Relaxed structures: Au5Ga

In Au5Ga, every Ga atom was replaced by Al, Zn or Sn. Each began in the structure of Au5Ga, and the atoms and the lattice relaxed within its symmetry.

Au5Sn (R32), held on the lattice of Au5Ga, relaxed in PBEsol (VASP):
{"group": "R32", "cell": {"a": 4.995, "c": 14.021}, "sites": [["Au", "6c", 0, 0, 0.3307], ["Au", "9e", 0, 0.671, 0.5], ["Sn", "3a", 0, 0, 0]]}
